MgBeSi2As3P (P1)

MgBeSi2As3P was modelled from MgBeSi2As4 (I-4) by replacing 25% of the As by P in an ordered pattern.

Method
The geometry is from r2SCAN (VASP, 450 eV cutoff). Values from the hybrid HSE06 (VASP) and PBEsol (GPAW) follow a separate relaxation.

Computing times, on virtual CPUs of a shared AMD EPYC server
Method | k-points | One run
r2SCAN (VASP) | 6×6×6 | not given
PBEsol (GPAW) | 6×6×6 | 3.1 min on 4 CPUs
HSE03 (VASP) | 3×3×3 | not given
HSE06 (VASP) | 3×3×3 | not given
One run is the wall time to compute the 8-atom cell from scratch, at fixed geometry with those k-points, plus any analysis of its bands, orbitals and charges, which differs between methods. Semilocal runs correct the energies, forces and stresses of HSE03 (VASP) and HSE06 (VASP) for a coarse k-mesh, and a single run's time leaves them out.

The formation energy's elemental references include orthorhombic P. The HSE06 k-mesh is coarse, which can put its gap about 0.05 eV off.

Structure
data_MgBeSi2As3P
_symmetry_space_group_name_H-M 'P1'
_symmetry_Int_Tables_number 1
_cell_length_a 5.51
_cell_length_b 5.538
_cell_length_c 6.627
_cell_angle_alpha 65.43
_cell_angle_beta 65.64
_cell_angle_gamma 89.69
loop_
_atom_site_label
_atom_site_fract_x
_atom_site_fract_y
_atom_site_fract_z
Be1 0.7382 0.2533 0.507
Mg1 0.0138 0.0118 0.9912
Si1 0.4964 0.4953 0.9963
Si2 0.2538 0.7419 0.5033
P1 0.4058 0.4 0.7312
As1 0.1222 0.5943 0.2679
As2 0.862 0.8701 0.7355
As3 0.6079 0.1332 0.2677

Stability
At 0 K, PBEsol in the program VASP finds no imaginary vibration at the zone centre.

Properties
Property | Method and value
Band gap (eV) | r2SCAN gives 1.43, HSE06 gives 1.76, PBEsol gives 1.00
Formation energy (eV/atom) | r2SCAN gives −0.343, HSE06 gives −0.338, PBEsol gives −0.235
Volume per atom (Å³) | r2SCAN gives 20.51, HSE06 gives 20.40, PBEsol gives 20.46
Bulk modulus (GPa) | r2SCAN gives 78
Harmonic-mean electron mass (m_e) | r2SCAN gives 0.378, HSE06 gives 0.357

In r2SCAN the gap is direct; the valence edge is mainly As p.